Relaxed structures: Cd3Zn3S5Se

In Cd3Zn3S5Se, one Zn atom in 6 (site 1 of 3) was replaced by Li or Al. All runs used one cell of 24 atoms, in which the atoms and the lattice relaxed.

Cd3Zn3S5Se (started in P1), relaxed in PBEsol (GPAW):
{"group": "Cm", "cell": {"a": 20.568, "b": 3.958, "c": 6.581, "beta": 90.03}, "sites": [["Cd", "2a", 0.1152, 0, 0.4886], ["Cd", "2a", 0.2779, 0.5, 0.4904], ["Cd", "2a", 0.4401, 0, 0.4881], ["S", "2a", 0.1122, 0, 0.1078], ["S", "2a", 0.168, 0.5, 0.6459], ["S", "2a", 0.2778, 0.5, 0.1083], ["S", "2a", 0.331, 0, 0.6465], ["S", "2a", 0.443, 0, 0.1089], ["Se", "2a", 0.0009, 0, 0.647], ["Zn", "2a", 0, 0, 0.0152], ["Zn", "2a", 0.1671, 0.5, 0.9983], ["Zn", "2a", 0.3326, 0, 0.999]]}

Li substituting for Zn (site 1 of 3) in Cd3Zn3S5Se (P1), 1 in 6, relaxed in r2SCAN (VASP):
24
Lattice="-0.0081 -3.9429 -6.6722 0.0077 -3.943 6.6722 -10.4366 -1.9721 -0.0127" pbc="T T T"
Li -10.384 -5.931 -6.455
Cd -1.262 -5.974 -3.484
Cd -7.995 -5.908 -3.431
Cd -4.646 -3.936 -3.434
Se -10.418 -5.916 -2.392
S -3.509 -5.909 -2.361
S -6.921 -3.913 -2.354
Zn -6.925 -7.897 0.003
Zn -3.47 -5.898 -0.006
Zn -6.949 -3.924 0.002
Zn -3.497 -1.998 0
Zn -0.071 -3.949 0.103
S -4.624 -7.873 0.702
S -8.129 -5.914 0.672
S -1.242 -5.877 0.709
S -4.667 -3.963 0.713
S -7.978 -1.963 0.745
S -1.259 -2.026 0.708
Cd -8.074 -5.91 3.2
Cd -1.25 -5.853 3.19
Cd -4.644 -3.945 3.253
S -3.494 -5.916 4.32
S -6.919 -3.962 4.322
Se -10.391 -5.913 4.374

Li substituting for Zn (site 1 of 3) in Cd3Zn3S5Se (P1), 1 in 6, relaxed in PBEsol (GPAW):
24
Lattice="-0.0071 -3.9077 -6.5988 0.0078 -3.9078 6.5987 -10.3535 -1.953 -0.012" pbc="T T T"
Li -10.306 -5.865 -6.342
Cd -7.926 -5.858 -3.388
Cd -1.249 -5.933 -3.442
Cd -4.605 -3.902 -3.401
Se -10.333 -5.862 -2.38
S -3.48 -5.858 -2.346
S -6.862 -3.876 -2.343
Zn -6.866 -7.829 0.005
Zn -3.448 -5.835 -0.006
Zn -6.893 -3.888 -0.002
Zn -3.473 -1.983 0.006
Zn -0.057 -3.908 0.098
S -4.585 -7.801 0.692
S -8.062 -5.861 0.661
S -1.237 -5.814 0.702
S -4.635 -3.926 0.711
S -1.252 -2.007 0.701
S -7.916 -1.946 0.74
Cd -8.017 -5.86 3.161
Cd -1.239 -5.791 3.157
Cd -4.608 -3.914 3.22
Se -10.304 -5.86 4.341
S -3.464 -5.866 4.264
S -6.865 -3.933 4.264

Al substituting for Zn (site 1 of 3) in Cd3Zn3S5Se (P1), 1 in 6, relaxed in r2SCAN (VASP):
24
Lattice="0.0004 -4.0205 -6.6895 -0.0007 -4.0191 6.6886 -10.4316 -2.0102 0.0007" pbc="T T T"
Al -10.43 -6.031 -6.605
Cd -8.042 -6.026 -3.435
Cd -1.266 -5.99 -3.405
Cd -4.642 -4.023 -3.406
S -3.532 -6.033 -2.356
S -6.937 -4.031 -2.361
Se -10.406 -6.027 -2.329
Zn -6.93 -8.002 -0.021
Zn -3.549 -6.05 -0.018
Zn -6.915 -4.062 -0.026
Zn -3.519 -2.004 -0.032
Zn -10.356 -6.041 0.111
S -4.647 -8.056 0.721
S -1.139 -6.098 0.714
S -8.063 -6.028 0.75
S -4.615 -4.014 0.71
S -8.171 -2.01 0.677
S -1.131 -1.949 0.716
Cd -1.266 -6.064 3.28
Cd -7.996 -6.022 3.298
Cd -4.643 -4.012 3.268
S -3.536 -6.023 4.321
S -6.934 -3.997 4.329
Se -10.427 -6.028 4.361

Al substituting for Zn (site 1 of 3) in Cd3Zn3S5Se (P1), 1 in 6, relaxed in PBEsol (GPAW):
24
Lattice="0.0009 -3.9879 -6.61 -0.0007 -3.9872 6.6097 -10.3492 -1.9935 0.0011" pbc="T T T"
Al 0.001 -3.99 -6.507
Cd -7.971 -5.978 -3.394
Cd -1.258 -5.945 -3.36
Cd -4.603 -3.991 -3.367
Se -10.318 -5.979 -2.314
S -3.506 -5.985 -2.339
S -6.88 -3.999 -2.346
Zn -6.877 -7.941 -0.022
Zn -3.505 -5.996 -0.009
Zn -6.863 -4.022 -0.019
Zn -3.498 -1.983 -0.018
Zn -10.285 -5.987 0.119
S -4.608 -7.983 0.715
S -8.001 -5.979 0.737
S -1.146 -6.019 0.717
S -4.582 -3.983 0.703
S -8.07 -1.994 0.675
S -1.146 -1.961 0.716
Cd -4.602 -3.982 3.227
Cd -7.928 -5.977 3.252
Cd -1.261 -6.015 3.25
Se -10.338 -5.981 4.292
S -3.513 -5.976 4.263
S -6.877 -3.969 4.261
